Relaxed structures: Cs2CuNbSe4

A uniaxial stress strained Cs2CuNbSe4 along [001]. Positive strain is tensile. The atoms and the rest of the lattice relaxed, so that the only stress is the imposed one.

Cs2CuNbSe4 (Fddd), +1.5% uniaxial strain along [001], relaxed in PBEsol (VASP):
{"group": "Fddd", "origin": 2, "cell": {"a": 5.725, "b": 14.379, "c": 25.546}, "sites": [["Cs", "16g", 0.125, 0.125, 0.4471], ["Cu", "8a", 0.125, 0.125, 0.125], ["Nb", "8b", 0.125, 0.125, 0.625], ["Se", "32h", 0.1229, 0.2792, 0.9289]]}

Cs2CuNbSe4 (Fddd), +3% uniaxial strain along [001], relaxed in PBEsol (VASP):
{"group": "Fddd", "origin": 2, "cell": {"a": 5.724, "b": 14.298, "c": 25.923}, "sites": [["Cs", "16g", 0.125, 0.125, 0.4479], ["Cu", "8a", 0.125, 0.125, 0.125], ["Nb", "8b", 0.125, 0.125, 0.625], ["Se", "32h", 0.1229, 0.2788, 0.9282]]}

Cs2CuNbSe4 (Fddd), +4.5% uniaxial strain along [001], relaxed in PBEsol (VASP):
{"group": "Fddd", "origin": 2, "cell": {"a": 5.722, "b": 14.22, "c": 26.301}, "sites": [["Cs", "16g", 0.125, 0.125, 0.4486], ["Cu", "8a", 0.125, 0.125, 0.125], ["Nb", "8b", 0.125, 0.125, 0.625], ["Se", "32h", 0.123, 0.2784, 0.9276]]}

Cs2CuNbSe4 (Fddd), +4.5% uniaxial strain along [001], other dimensions held, relaxed in PBEsol (VASP):
{"group": "Fddd", "origin": 2, "cell": {"a": 5.727, "b": 14.467, "c": 26.301}, "sites": [["Cs", "16g", 0.125, 0.125, 0.448], ["Cu", "8a", 0.125, 0.125, 0.125], ["Nb", "8b", 0.125, 0.125, 0.625], ["Se", "32h", 0.1227, 0.2797, 0.9275]]}
